Relaxed structures: GeO2

The crystal structure of GeO2 was changed from C2/m to rutile, fluorite or anatase. The composition was held, and the atoms and the lattice relaxed within each structure's symmetry.

GeO2 (C2/m), unstable to distortion according to a learned potential, relaxed in optPBE-vdW (VASP):
{"group": "C2/m", "cell": {"a": 11.203, "b": 15.297, "c": 9.341, "beta": 104.5}, "sites": [["Ge", "8j", 0.0735, 0.1071, 0.3012], ["Ge", "8j", 0.1396, 0.2591, 0.1015], ["Ge", "8j", 0.1986, 0.1081, 0.6507], ["O", "4e", 0.25, 0.25, 0], ["O", "4g", 0, 0.3062, 0], ["O", "4i", 0.0256, 0, 0.2498], ["O", "4i", 0.2287, 0, 0.7218], ["O", "8j", 0.0627, 0.1593, 0.677], ["O", "8j", 0.1205, 0.1492, 0.1497], ["O", "8j", 0.1772, 0.3248, 0.2619], ["O", "8j", 0.1984, 0.1114, 0.4605]]}

GeO2 (P42/mnm), relaxed in optPBE-vdW (VASP):
{"group": "P4_2/mnm", "cell": {"a": 4.482, "c": 2.917}, "sites": [["Ge", "2a", 0, 0, 0], ["O", "4f", 0.1934, 0.8066, 0.5]]}

GeO2 (Fm-3m), unstable to distortion according to a learned potential, relaxed in HSE06 (our DFT code):
{"group": "Fm-3m", "cell": {"a": 4.725}, "sites": [["Ge", "4a", 0, 0, 0], ["O", "8c", 0.25, 0.25, 0.25]]}

GeO2 (Fm-3m), unstable to distortion according to a learned potential, relaxed in optPBE-vdW (VASP):
{"group": "Fm-3m", "cell": {"a": 4.843}, "sites": [["Ge", "4a", 0, 0, 0], ["O", "8c", 0.25, 0.25, 0.25]]}

GeO2 (I41/amd), relaxed in HSE06 (our DFT code):
{"group": "I4_1/amd", "origin": 2, "cell": {"a": 3.698, "c": 9.044}, "sites": [["Ge", "4a", 0, 0.25, 0.875], ["O", "8e", 0, 0.25, 0.0814]]}

GeO2 (I41/amd), relaxed in optPBE-vdW (VASP):
{"group": "I4_1/amd", "origin": 2, "cell": {"a": 3.767, "c": 9.184}, "sites": [["Ge", "4a", 0, 0.25, 0.875], ["O", "8e", 0, 0.25, 0.0814]]}

GeO2 (I41/amd), relaxed in LDA (SIESTA):
{"group": "I4_1/amd", "origin": 2, "cell": {"a": 3.724, "c": 9.123}, "sites": [["Ge", "4a", 0, 0.25, 0.875], ["O", "8e", 0, 0.25, 0.0812]]}
